Relaxed structures: SrPd6Sb4

In SrPd6Sb4, one Sr atom in 6 was replaced by K, Y or Eu. All runs used one cell of 66 atoms, in which the atoms and the lattice relaxed.

SrPd6Sb4 (P-6m2), relaxed in PBEsol:
{"group": "P-6m2", "cell": {"a": 7.62, "c": 4.237}, "sites": [["Pd", "3j", 0.5395, 0.0791, 0], ["Pd", "3k", 0.2055, 0.411, 0.5], ["Sb", "1c", "1/3", "2/3", 0], ["Sb", "3k", 0.3804, 0.1902, 0.5], ["Sr", "1a", 0, 0, 0]]}

K substituting for Sr in SrPd6Sb4 (P-6m2), 1 in 6, relaxed in PBEsol:
{"group": "R32", "cell": {"a": 13.203, "c": 25.403}, "sites": [["K", "3a", 0, 0, 0], ["Pd", "9d", 0, 0.5318, 0], ["Pd", "9e", 0, 0.5314, 0.5], ["Pd", "18f", 0.0011, 0.2082, 0.2499], ["Pd", "18f", 0.0034, 0.546, 0.8322], ["Pd", "18f", 0.0037, 0.5455, 0.3325], ["Pd", "18f", 0.0051, 0.2065, 0.5867], ["Pd", "18f", 0.0063, 0.2089, 0.0873], ["Sb", "9d", 0, 0.3249, 0], ["Sb", "9e", 0, 0.3239, 0.5], ["Sb", "18f", 0.001, 0.8104, 0.7502], ["Sb", "18f", 0.0052, 0.8119, 0.417], ["Sb", "18f", 0.0061, 0.814, 0.9175], ["Sr", "3b", 0, 0, 0.5], ["Sr", "6c", 0, 0, 0.1664], ["Sr", "6c", 0, 0, 0.3334]]}

Y substituting for Sr in SrPd6Sb4 (P-6m2), 1 in 6, relaxed in PBEsol:
{"group": "R32", "cell": {"a": 13.198, "c": 25.341}, "sites": [["Pd", "9d", 0, 0.5462, 0], ["Pd", "9e", 0, 0.5429, 0.5], ["Pd", "18f", 0.0003, 0.2048, 0.7505], ["Pd", "18f", 0.0004, 0.2046, 0.9211], ["Pd", "18f", 0.0005, 0.2059, 0.4189], ["Pd", "18f", 0.0008, 0.5379, 0.8331], ["Pd", "18f", 0.0015, 0.5369, 0.6666], ["Sb", "9d", 0, 0.3414, 0], ["Sb", "9e", 0, 0.3384, 0.5], ["Sb", "18f", 0, 0.8097, 0.25], ["Sb", "18f", 0.0006, 0.8119, 0.082], ["Sb", "18f", 0.0009, 0.8095, 0.5829], ["Sr", "3b", 0, 0, 0.5], ["Sr", "6c", 0, 0, 0.1665], ["Sr", "6c", 0, 0, 0.3338], ["Y", "3a", 0, 0, 0]]}

Eu substituting for Sr in SrPd6Sb4 (P-6m2), 1 in 6, spin-polarized, relaxed in PBEsol:
{"group": "R32", "cell": {"a": 13.2, "c": 25.373}, "sites": [["Eu", "3a", 0, 0, 0], ["Pd", "9d", 0, 0.5415, 0], ["Pd", "9e", 0, 0.5397, 0.5], ["Pd", "18f", 0.0002, 0.2059, 0.0825], ["Pd", "18f", 0.0005, 0.2054, 0.4171], ["Pd", "18f", 0.0008, 0.2055, 0.2498], ["Pd", "18f", 0.0009, 0.5398, 0.8331], ["Pd", "18f", 0.0011, 0.5389, 0.6668], ["Sb", "9d", 0, 0.3355, 0], ["Sb", "9e", 0, 0.334, 0.5], ["Sb", "18f", 0.0002, 0.8117, 0.9174], ["Sb", "18f", 0.0005, 0.8096, 0.5831], ["Sb", "18f", 0.0008, 0.8099, 0.7499], ["Sr", "3b", 0, 0, 0.5], ["Sr", "6c", 0, 0, 0.1669], ["Sr", "6c", 0, 0, 0.3335]]}
